Relaxed structures: Nb3MnFe2

In Nb3MnFe2, every Mn atom was replaced by Co or Cu. Each began in the structure of Nb3MnFe2, and the atoms and the lattice relaxed within its symmetry.

Nb3MnFe2 (P4/mmm), spin-polarized, relaxed in r2SCAN (VASP):
{"group": "P4/mmm", "cell": {"a": 3.057, "c": 9.26}, "sites": [["Fe", "2h", 0.5, 0.5, 0.1704], ["Mn", "1d", 0.5, 0.5, 0.5], ["Nb", "1a", 0, 0, 0], ["Nb", "2g", 0, 0, 0.3356]]}

Nb3CoFe2 (P4/mmm), spin-polarized, relaxed in PBEsol (GPAW):
{"group": "P4/mmm", "cell": {"a": 3.041, "c": 9.07}, "sites": [["Co", "1d", 0.5, 0.5, 0.5], ["Fe", "2h", 0.5, 0.5, 0.1672], ["Nb", "1a", 0, 0, 0], ["Nb", "2g", 0, 0, 0.3315]]}

Nb3CuFe2 (P4/mmm), spin-polarized, relaxed in r2SCAN (VASP):
{"group": "P4/mmm", "cell": {"a": 3.122, "c": 9.075}, "sites": [["Cu", "1d", 0.5, 0.5, 0.5], ["Fe", "2h", 0.5, 0.5, 0.1687], ["Nb", "1a", 0, 0, 0], ["Nb", "2g", 0, 0, 0.3302]]}

Nb3CuFe2 (P4/mmm), spin-polarized, relaxed in PBEsol (GPAW) (doubtful: it relaxed to a cell whose proportions differ from the given one's by over 8%):
{"group": "P4/mmm", "cell": {"a": 3.0, "c": 9.457}, "sites": [["Cu", "1d", 0.5, 0.5, 0.5], ["Fe", "2h", 0.5, 0.5, 0.1583], ["Nb", "1a", 0, 0, 0], ["Nb", "2g", 0, 0, 0.323]]}
